Trigonal In5Al2As5Bi2 from first principles

This crystal was derived from In5Al2As5Sb2 (R3m; itself made from InAs by substitution) by replacing Sb by Bi.

Our DFT code relaxed the cell in r2SCAN, with our DFT code's soft PAW datasets, plane waves to 500 eV, Gaussian smearing of 0.02 eV. A copy was also relaxed with PBEsol (our DFT code) and the machine-learned potential PET-MAD-S 1.6.

Computing times, on virtual CPUs of a shared AMD EPYC server
Method | k-points | One run
r2SCAN (our DFT code) | 6×6×6 | 91 s on 2 CPUs
PBEsol (our DFT code) | 6×6×6 | 2.1 min on 1 CPU
TASK (VASP) | 6×6×6 | not given
HSE06 (our DFT code) | 4×4×4 | 88 s on 6 CPUs
PET-MAD-S 1.6 | n/a | under 1 s on 1 CPU
One run is the wall time to compute the 14-atom cell from scratch, at fixed geometry with those k-points, plus any analysis of its bands, orbitals and charges, which differs between methods.

Property | r2SCAN | PBEsol | PET-MAD-S 1.6
Formation energy (eV/atom) | −0.286 | −0.116 | −0.286
Volume per atom (Å³) | 29.46 | 29.15 | 29.35
Bulk modulus (GPa) | n/a | 51 | 52
Shear modulus (GPa) | n/a | 22 | 24
Debye temperature from elasticity (K) | n/a | 212 | 220
Highest TO phonon at Γ (cm⁻¹) | 356 | 343 | 363

It has no band gap in r2SCAN. The tight-binding model GFN1-xTB has no result, as it failed a test of convergence.

At 0 K, r2SCAN finds a vibration that is very soft or unstable.

Trigonal, R3m (No. 160, hexagonal axes), with a = 4.363 Å, c = 75.074 Å
Al 3a (0, 0, 0.1075), 3a (0, 0, 0.5367)
As 3a (0, 0, 0.7182), 3a (0, 0, 0.4319), 3a (0, 0, 0.1402), 3a (0, 0, 0.5694), 3a (0, 0, 0.2829)
In 3a (0, 0, 0.6833), 3a (0, 0, 0.3965), 3a (0, 0, 0.8183), 3a (0, 0, 0.2475), 3a (0, 0, 0.9609)
Bi 3a (0, 0, 0.9997), 3a (0, 0, 0.8570)